Crystal record: PbSnZnTe3 (I4mm)

The starting structure is that of PbTe (Fm-3m), with 1/3 of the Pb replaced by Sn and 1/3 of the Pb replaced by Zn in one ordered arrangement.

How was it computed?
Structure relaxed by r2SCAN in our DFT code. Relaxed separately: PBEsol (our DFT code), the hybrid HSEsol+SOC (our DFT code) and the machine-learned potential SevenNet-0.

Computing times, on virtual CPUs of a shared AMD EPYC server
Method | k-points | One run
r2SCAN (our DFT code) | 8×8×8 | 1.7 min on 1 CPU
r2SCAN (VASP) | 8×8×8 | not given
PBEsol (our DFT code) | 8×8×8 | 60 s on 1 CPU
MS-PBEl (VASP) | 8×8×8 | not given
r2SCAN+SOC (our DFT code) | 8×8×8 | 3.7 min on 2 CPUs
HSE06 (VASP) | 8×8×8 | not given
HSEsol+SOC (our DFT code) | 7×7×7 | 5.7 min on 16 CPUs
SevenNet-0 | n/a | under 1 s on 1 CPU
One run is the wall time to compute the 6-atom cell from scratch, at fixed geometry with those k-points, plus any analysis of its bands, orbitals and charges, which differs between methods. HSE06 (VASP) takes its exact exchange from every second k-point along each axis.

A machine-learned potential finds that this structure, once disturbed, distorts and gains at least 59 meV per atom. HSEsol+SOC tends to make a metal's bands too wide and its moments too large, so a GGA is often nearer to measurement. HSEsol is HSE06's screened hybrid on PBEsol in place of PBE. The density of states is a broadened average over interpolated bands, and can be 20% or more from the value at the Fermi level itself.

Where are the atoms?
data_PbSnZnTe3
_symmetry_space_group_name_H-M 'I4mm'
_symmetry_Int_Tables_number 107
_cell_length_a 4.488
_cell_length_b 4.488
_cell_length_c 18.383
_cell_angle_alpha 90
_cell_angle_beta 90
_cell_angle_gamma 90
loop_
_atom_site_label
_atom_site_fract_x
_atom_site_fract_y
_atom_site_fract_z
Zn1 0 0 0.8334
Sn1 0 0 0.4944
Te1 0 0 0.9841
Te2 0 0 0.6859
Te3 0 0 0.3359
Pb1 0 0 0.1663

What does the calculation predict?
Formation energy (eV/atom): r2SCAN gives −0.279, PBEsol gives −0.214, SevenNet-0 gives −0.310
Volume per atom (Å³): r2SCAN gives 30.86, PBEsol gives 29.37, HSEsol+SOC gives 29.42, SevenNet-0 gives 31.65
Density of states at E_F (states/eV per atom): r2SCAN gives 0.17, PBEsol gives 0.19, HSEsol+SOC gives 0.11
Highest phonon at Γ (cm⁻¹): PBEsol gives 154, SevenNet-0 gives 185

It has no band gap in r2SCAN. It has none in HSE06 or HSEsol+SOC either.

What is known of its stability?
At 0 K, PBEsol finds it unstable, with imaginary vibration at the zone centre (down to 91i cm⁻¹).